Relaxed structures from a DFT study of interstitial B in AlN (P63mc)

They can include metastable forms, forms that only their symmetry keeps from distorting, and reference structures, such as a clean host or a free molecule. Many lattices were held, and may come from another functional.

A supercell with the defect (36 Al, 1 B and 36 N atoms, charge +3), relaxed in r2SCAN:
73
Lattice="9.3154 0 0 4.6577 8.0673 0 0 0 9.952" pbc="T T T"
Al 3.119 1.802 0.005
Al 6.199 1.802 0.005
Al 4.659 4.469 0.005
Al 7.761 4.482 0.016
Al 10.871 4.482 0.016
Al 9.316 7.175 0.016
N 3.11 1.796 1.93
N 6.208 1.796 1.93
N 9.316 1.806 1.878
N 4.659 4.479 1.93
N 7.761 4.482 1.911
N 10.872 4.482 1.911
N 6.221 7.167 1.878
N 9.316 7.176 1.911
N 12.411 7.167 1.878
Al 1.551 0.896 2.332
Al 7.767 0.896 2.332
Al 4.659 6.28 2.332
Al 4.659 0.885 2.477
Al 3.095 3.594 2.477
Al 6.223 3.594 2.477
Al 9.316 3.597 2.463
Al 7.772 6.271 2.463
Al 10.861 6.271 2.463
B 0.001 0.002 4.236
N 1.299 0.751 4.359
N 8.018 0.751 4.359
N 4.659 0.886 4.387
N 3.095 3.593 4.387
N 6.222 3.593 4.387
N 9.316 3.621 4.376
N 7.793 6.259 4.376
N 10.839 6.259 4.376
N 4.659 6.57 4.359
Al 3.151 1.82 4.987
Al 6.167 1.82 4.987
Al 4.659 4.431 4.987
Al 7.777 4.491 4.995
Al 10.856 4.491 4.995
Al 9.316 7.157 4.995
Al 9.316 1.989 5.129
Al 6.38 7.075 5.128
Al 12.253 7.075 5.128
N 3.088 1.784 6.846
N 6.229 1.784 6.846
N 4.659 4.504 6.846
N 9.316 1.81 6.943
N 7.768 4.486 6.88
N 10.865 4.486 6.88
N 6.225 7.165 6.943
N 9.316 7.168 6.88
N 12.408 7.165 6.943
Al 1.562 0.903 7.521
Al 4.659 0.887 7.473
Al 7.756 0.903 7.521
Al 3.096 3.593 7.473
Al 6.221 3.593 7.473
Al 9.316 3.621 7.523
Al 4.659 6.267 7.521
Al 7.793 6.26 7.523
Al 10.84 6.26 7.523
N 1.561 0.902 9.396
N 4.659 0.902 9.365
N 7.756 0.902 9.396
N 3.11 3.585 9.365
N 6.208 3.585 9.365
N 9.316 3.6 9.389
N 4.659 6.267 9.396
N 7.775 6.27 9.389
N 10.857 6.27 9.389
Al 9.316 1.813 9.932
Al 6.227 7.163 9.932
Al 12.406 7.163 9.932

A supercell with the defect (96 Al, 1 B and 96 N atoms, charge +3), relaxed in r2SCAN:
193
Lattice="12.4205 0 0 6.2102 10.7565 0 0 0 14.928" pbc="T T T"
Al 6.21 1.795 0.002
Al 4.66 4.481 0.002
Al 7.761 4.481 0.002
N 3.106 1.793 1.917
N 6.21 1.792 1.912
N 9.314 1.794 1.917
N 12.42 1.807 1.866
N 4.657 4.482 1.912
N 7.763 4.482 1.911
N 10.867 4.484 1.898
N 13.973 4.483 1.898
N 6.21 7.169 1.917
N 9.316 7.169 1.898
N 12.42 7.171 1.9
N 15.524 7.169 1.898
N 7.775 9.852 1.866
N 10.87 9.859 1.898
N 13.971 9.86 1.899
N 17.065 9.852 1.866
Al 1.552 0.896 2.319
Al 10.869 0.896 2.319
Al 6.21 8.964 2.319
Al 4.665 0.887 2.471
Al 7.756 0.887 2.471
Al 3.1 3.596 2.471
Al 6.21 3.586 2.483
Al 9.32 3.597 2.471
Al 12.421 3.605 2.458
Al 4.646 6.273 2.471
Al 7.775 6.273 2.471
Al 10.873 6.278 2.475
Al 13.969 6.278 2.475
Al 9.332 8.954 2.458
Al 12.421 8.959 2.475
Al 15.509 8.954 2.458
B 0.002 0.001 4.233
N 1.295 0.747 4.348
N 11.128 0.746 4.348
N 6.21 9.264 4.347
N 4.637 0.883 4.382
N 7.784 0.884 4.383
N 3.083 3.574 4.382
N 6.211 3.586 4.387
N 9.338 3.575 4.382
N 12.421 3.636 4.372
N 4.657 6.299 4.383
N 7.765 6.299 4.382
N 10.872 6.277 4.38
N 13.97 6.277 4.38
N 9.359 8.939 4.372
N 15.484 8.94 4.372
N 12.421 8.96 4.38
Al 3.169 1.829 4.994
Al 6.21 1.794 4.975
Al 9.25 1.831 4.995
Al 4.658 4.481 4.975
Al 7.762 4.481 4.975
Al 10.864 4.516 4.988
Al 13.977 4.516 4.987
Al 6.211 7.095 4.995
Al 9.343 7.15 4.987
Al 12.421 7.171 4.98
Al 15.499 7.151 4.987
Al 10.899 9.847 4.987
Al 13.942 9.847 4.987
Al 12.42 1.999 5.116
Al 7.94 9.756 5.116
Al 16.902 9.758 5.115
N 3.079 1.778 6.852
N 6.21 1.788 6.865
N 9.34 1.778 6.852
N 12.42 1.809 6.932
N 4.654 4.483 6.865
N 7.766 4.483 6.865
N 10.872 4.481 6.878
N 13.968 4.481 6.878
N 6.21 7.2 6.852
N 9.317 7.175 6.878
N 12.42 7.171 6.876
N 15.523 7.175 6.878
N 7.777 9.851 6.932
N 10.865 9.856 6.878
N 13.975 9.856 6.878
N 17.064 9.852 6.931
Al 1.557 0.899 7.53
Al 4.662 0.889 7.478
Al 7.758 0.889 7.478
Al 10.863 0.899 7.53
Al 3.101 3.593 7.478
Al 6.21 3.585 7.47
Al 9.32 3.593 7.478
Al 12.421 3.623 7.53
Al 4.649 6.274 7.478
Al 7.772 6.274 7.478
Al 10.873 6.278 7.483
Al 13.969 6.278 7.483
Al 9.348 8.945 7.53
Al 15.494 8.945 7.529
Al 6.21 8.958 7.53
Al 12.421 8.958 7.483
N 1.553 0.897 9.397
N 4.654 0.899 9.364
N 7.767 0.9 9.364
N 10.869 0.897 9.397
N 3.106 3.581 9.364
N 6.211 3.586 9.359
N 9.316 3.582 9.364
N 12.421 3.59 9.399
N 4.662 6.277 9.364
N 7.759 6.277 9.364
N 10.867 6.275 9.371
N 13.975 6.275 9.371
N 6.211 8.964 9.397
N 9.32 8.962 9.399
N 12.421 8.966 9.371
N 15.523 8.962 9.398
Al 3.112 1.797 9.981
Al 6.21 1.796 9.962
Al 9.308 1.797 9.981
Al 12.421 1.798 9.994
Al 4.661 4.48 9.962
Al 7.76 4.48 9.962
Al 10.861 4.486 9.976
Al 13.98 4.486 9.976
Al 6.21 7.163 9.981
Al 9.316 7.163 9.976
Al 12.421 7.171 9.968
Al 15.526 7.163 9.976
Al 7.768 9.857 9.994
Al 10.875 9.864 9.976
Al 13.966 9.864 9.976
Al 17.074 9.857 9.994
N 3.108 1.794 11.871
N 6.21 1.794 11.858
N 9.312 1.795 11.871
N 12.42 1.793 11.883
N 4.659 4.481 11.858
N 7.761 4.481 11.858
N 10.863 4.483 11.865
N 13.978 4.483 11.865
N 6.21 7.166 11.871
N 9.313 7.166 11.865
N 12.42 7.171 11.86
N 15.527 7.166 11.865
N 7.763 9.859 11.883
N 10.871 9.864 11.865
N 13.969 9.864 11.865
N 17.077 9.859 11.883
Al 6.21 3.586 12.448
Al 12.421 3.597 12.444
Al 10.87 6.276 12.449
Al 13.972 6.276 12.449
Al 9.326 8.958 12.444
Al 12.421 8.962 12.449
Al 15.516 8.958 12.444
Al 1.559 0.9 12.452
Al 4.663 0.898 12.451
Al 7.757 0.898 12.451
Al 10.862 0.9 12.452
Al 3.109 3.59 12.451
Al 9.312 3.59 12.451
Al 4.656 6.269 12.451
Al 7.765 6.269 12.451
Al 6.21 8.957 12.452
N 12.421 3.599 14.34
N 10.87 6.276 14.346
N 13.972 6.276 14.346
N 9.327 8.958 14.34
N 12.421 8.963 14.346
N 15.515 8.958 14.34
N 1.559 0.9 14.36
N 4.662 0.898 14.353
N 7.76 0.898 14.353
N 10.862 0.901 14.36
N 3.108 3.589 14.353
N 6.211 3.586 14.352
N 9.314 3.589 14.353
N 4.657 6.272 14.353
N 7.765 6.272 14.353
N 6.211 8.957 14.36
Al 3.119 1.801 14.913
Al 9.301 1.801 14.913
Al 12.421 1.813 14.88
Al 10.867 4.489 14.921
Al 13.974 4.489 14.921
Al 6.21 7.155 14.913
Al 9.321 7.167 14.921
Al 12.421 7.171 14.925
Al 15.52 7.167 14.921
Al 7.78 9.85 14.88
Al 10.875 9.858 14.921
Al 13.967 9.858 14.921
Al 17.061 9.85 14.88

A supercell with the defect (36 Al, 1 B and 36 N atoms, charge +3), relaxed in HSE06 with r2SCAN's correction to the forces for the k-mesh:
73
Lattice="9.3133 0 0 4.6567 8.0656 0 0 0 9.9491" pbc="T T T"
Al 3.118 1.8 0
Al 6.197 1.8 0
Al 4.657 4.467 0
Al 7.759 4.48 0.011
Al 10.869 4.48 0.011
Al 9.314 7.173 0.011
N 3.105 1.792 1.926
N 6.204 1.792 1.926
N 9.311 1.802 1.872
N 4.655 4.475 1.926
N 7.756 4.477 1.905
N 10.866 4.477 1.905
N 6.217 7.162 1.872
N 9.311 7.171 1.905
N 12.406 7.162 1.872
Al 1.549 0.894 2.326
Al 7.765 0.894 2.326
Al 4.657 6.278 2.326
Al 4.657 0.883 2.471
Al 3.093 3.592 2.471
Al 6.221 3.591 2.471
Al 9.314 3.594 2.457
Al 7.77 6.268 2.457
Al 10.857 6.269 2.457
B 0.001 0.001 4.231
N 1.296 0.749 4.353
N 8.023 0.749 4.353
N 4.66 0.886 4.381
N 3.097 3.593 4.381
N 6.223 3.593 4.381
N 9.316 3.621 4.369
N 7.793 6.259 4.369
N 10.839 6.259 4.369
N 4.659 6.575 4.353
Al 3.153 1.82 4.981
Al 6.162 1.82 4.981
Al 4.657 4.426 4.981
Al 7.775 4.489 4.988
Al 10.852 4.489 4.988
Al 9.314 7.154 4.988
Al 9.314 1.989 5.122
Al 6.379 7.072 5.122
Al 12.249 7.072 5.122
N 3.085 1.78 6.838
N 6.225 1.78 6.838
N 4.655 4.5 6.838
N 9.311 1.807 6.936
N 7.763 4.481 6.872
N 10.86 4.481 6.872
N 6.221 7.159 6.936
N 9.311 7.163 6.872
N 12.402 7.159 6.935
Al 1.56 0.901 7.513
Al 4.657 0.885 7.466
Al 7.754 0.901 7.513
Al 3.095 3.591 7.466
Al 6.219 3.591 7.466
Al 9.314 3.618 7.516
Al 4.657 6.264 7.513
Al 7.79 6.257 7.515
Al 10.837 6.256 7.515
N 1.563 0.903 9.388
N 4.66 0.903 9.357
N 7.756 0.903 9.388
N 3.111 3.585 9.357
N 6.208 3.585 9.357
N 9.316 3.601 9.381
N 4.66 6.267 9.388
N 7.776 6.269 9.381
N 10.857 6.269 9.381
Al 9.314 1.811 9.923
Al 6.225 7.161 9.923
Al 12.403 7.161 9.923

A supercell with the defect (36 Al, 1 B and 36 N atoms, charge +3), relaxed in PBEsol with r2SCAN's correction to the forces for the k-mesh:
73
Lattice="9.3391 0 0 4.6695 8.0879 0 0 0 9.9644" pbc="T T T"
Al 3.127 1.805 0
Al 6.214 1.805 0
Al 4.67 4.479 0
Al 7.78 4.492 0.01
Al 10.9 4.492 0.01
Al 9.34 7.194 0.01
N 3.115 1.798 1.93
N 6.219 1.797 1.93
N 9.337 1.808 1.878
N 4.667 4.486 1.931
N 7.777 4.489 1.908
N 10.896 4.489 1.908
N 6.235 7.181 1.878
N 9.337 7.19 1.908
N 12.439 7.181 1.878
Al 1.553 0.897 2.331
Al 7.786 0.896 2.33
Al 4.67 6.295 2.331
Al 4.67 0.884 2.475
Al 3.101 3.602 2.475
Al 6.239 3.602 2.475
Al 9.339 3.605 2.459
Al 7.791 6.285 2.459
Al 10.887 6.286 2.459
B 0.001 0.002 4.228
N 1.305 0.754 4.361
N 8.042 0.754 4.361
N 4.673 0.887 4.387
N 3.104 3.604 4.387
N 6.241 3.604 4.387
N 9.342 3.635 4.373
N 7.818 6.275 4.373
N 10.867 6.275 4.373
N 4.673 6.59 4.36
Al 3.153 1.82 4.981
Al 6.187 1.821 4.982
Al 4.67 4.447 4.982
Al 7.796 4.502 4.995
Al 10.883 4.502 4.995
Al 9.34 7.174 4.994
Al 9.34 1.996 5.132
Al 6.398 7.091 5.131
Al 12.282 7.091 5.131
N 3.091 1.784 6.848
N 6.243 1.784 6.848
N 4.667 4.513 6.848
N 7.784 4.493 6.883
N 10.889 4.493 6.883
N 9.337 7.182 6.883
N 9.337 1.811 6.952
N 6.237 7.179 6.952
N 12.436 7.179 6.952
Al 1.565 0.903 7.526
Al 4.67 0.888 7.473
Al 7.774 0.903 7.526
Al 3.104 3.6 7.473
Al 6.235 3.6 7.473
Al 9.339 3.629 7.527
Al 4.67 6.281 7.526
Al 7.812 6.273 7.527
Al 10.866 6.273 7.527
N 1.568 0.906 9.407
N 4.673 0.906 9.371
N 7.778 0.906 9.407
N 3.121 3.595 9.371
N 6.225 3.595 9.371
N 9.342 3.611 9.398
N 4.673 6.284 9.407
N 7.798 6.286 9.398
N 10.887 6.286 9.398
Al 9.34 1.816 9.939
Al 6.243 7.18 9.939
Al 12.437 7.18 9.939
